Crystal record: Y2Zn2In (P4/mbm)

This crystal was modelled from Y2Au2In (P4/mbm) by replacing Au by Zn.

Structure relaxed by r2SCAN in the program VASP. Also run on that structure: the hybrid HSE06 (VASP). Relaxed separately: PBEsol (Quantum ESPRESSO) and the machine-learned potential PET-OMAD-S.

Computing times, on virtual CPUs of a shared AMD EPYC server
Method | k-points | One run
r2SCAN (VASP) | 4×4×8 | not given
r2SCAN (GPAW) | 4×4×8 | 5.5 min on 8 CPUs
PBEsol (Quantum ESPRESSO) | 4×4×8 | not given
v2-sregTM (VASP) | 4×4×8 | not given
HSE06 (VASP) | 4×4×8 | not given
PET-OMAD-S | n/a | under 1 s on 1 CPU
One run is the wall time to compute the 10-atom cell from scratch, at fixed geometry with those k-points, plus any analysis of its bands, orbitals and charges, which differs between methods. HSE06 (VASP) takes its exact exchange from every second k-point along each axis.

The cell's proportions changed by 26% as it relaxed. A machine-learned potential finds that this structure, once disturbed, distorts and gains at least 19 meV per atom. HSE06 tends to make a metal's bands too wide and its moments too large, so a GGA is often nearer to measurement. The density of states is a broadened average over interpolated bands, and can be 20% or more from the value at the Fermi level itself.

Method | Formation energy (eV/atom) | Volume per atom (Å³) | Bulk modulus (GPa) | Density of states at E_F (states/eV per atom)
r2SCAN | −0.531 | 22.68 | n/a | 0.74
HSE06 | n/a | n/a | n/a | 0.52
PBEsol | −0.467 | 21.85 | n/a | 0.89
PET-OMAD-S | −0.476 | 21.89 | 66 | n/a

It has no band gap in r2SCAN. It has none in HSE06 either. With 5×5×11 k-points in place of 4×4×8, r2SCAN gives a density of states at E_F of 0.64 states/eV per atom.

At 0 K, PET-OMAD-S finds no imaginary vibration in a supercell of 20 atoms.

data_Y2Zn2In
_symmetry_space_group_name_H-M 'P4/mbm'
_symmetry_Int_Tables_number 127
_cell_length_a 7.18
_cell_length_b 7.18
_cell_length_c 4.399
_cell_angle_alpha 90
_cell_angle_beta 90
_cell_angle_gamma 90
loop_
_atom_site_label
_atom_site_fract_x
_atom_site_fract_y
_atom_site_fract_z
Y1 0.3275 0.1725 0
In1 0 0 0.5
Zn1 0.1236 0.3764 0.5